La4SbP2Te (P2/m)

This crystal was modelled from La4AsP2Se (P2/m) by replacing As by Sb, then replacing Se by Te.

r2SCAN: meta-GGA DFT (our DFT code), gave the structure
HSE06: hybrid DFT (our DFT code), relaxed for itself
PBEsol: plane-wave DFT (our DFT code), relaxed for itself
PET-OMAD-S: machine-learned potential, relaxed for itself

Computing times, on virtual CPUs of a shared AMD EPYC server
Method | k-points | One run
r2SCAN (our DFT code) | 5×8×5 | 86 s on 1 CPU
r2SCAN (VASP) | 5×8×5 | not given
PBEsol (our DFT code) | 5×8×5 | 59 s on 1 CPU
r2SCAN+SOC (our DFT code) | 5×8×5 | 3 min on 2 CPUs
MS0 (VASP) | 5×8×5 | not given
HSE06 (our DFT code) | 4×7×4 | 1.8 min on 4 CPUs
PET-OMAD-S | n/a | under 1 s on 1 CPU
One run is the wall time to compute the 8-atom cell from scratch, at fixed geometry with those k-points, plus any analysis of its bands, orbitals and charges, which differs between methods.

The formation energy's elemental references include orthorhombic P. HSE06 tends to make a metal's bands too wide and its moments too large, so a GGA is often nearer to measurement. The density of states is a broadened average over interpolated bands, and can be 20% or more from the value at the Fermi level itself.

Property | r2SCAN | HSE06 | PBEsol | PET-OMAD-S
Formation energy (eV/atom) | −1.797 | −1.781 | −1.537 | −1.387
Volume per atom (Å³) | 31.11 | 30.66 | 29.70 | 30.01
Bulk modulus (GPa) | 66 | 68 | 69 | 61
Density of states at E_F (states/eV per atom) | 0.32 | 0.28 | 0.33 | n/a
Shear modulus (GPa) | 39 | 40 | 38 | 23
Debye temperature from elasticity (K) | 272 | 277 | 269 | 212
Highest phonon at Γ (cm⁻¹) | n/a | 250 | 246 | 230

It has no band gap in r2SCAN, and the states at the Fermi level are mainly La d. It has none in HSE06 either. MS-B86bl in the program VASP has no result, as it failed a test of convergence.

At 0 K, PBEsol finds no imaginary vibration at the zone centre.

The crystal is monoclinic (P2/m). Its primitive cell in extended XYZ format, in Å:
8
Lattice="7.653 0 -0.0021 0 4.4187 0 -2.5439 0 7.3594" pbc="T T T"
P -1.272 2.209 3.68
P 2.555 0 3.679
Sb 0 0 0
Te 3.826 2.209 -0.001
La -0.02 0 5.32
La 5.129 0 2.037
La 1.255 2.209 2.011
La 3.854 2.209 5.347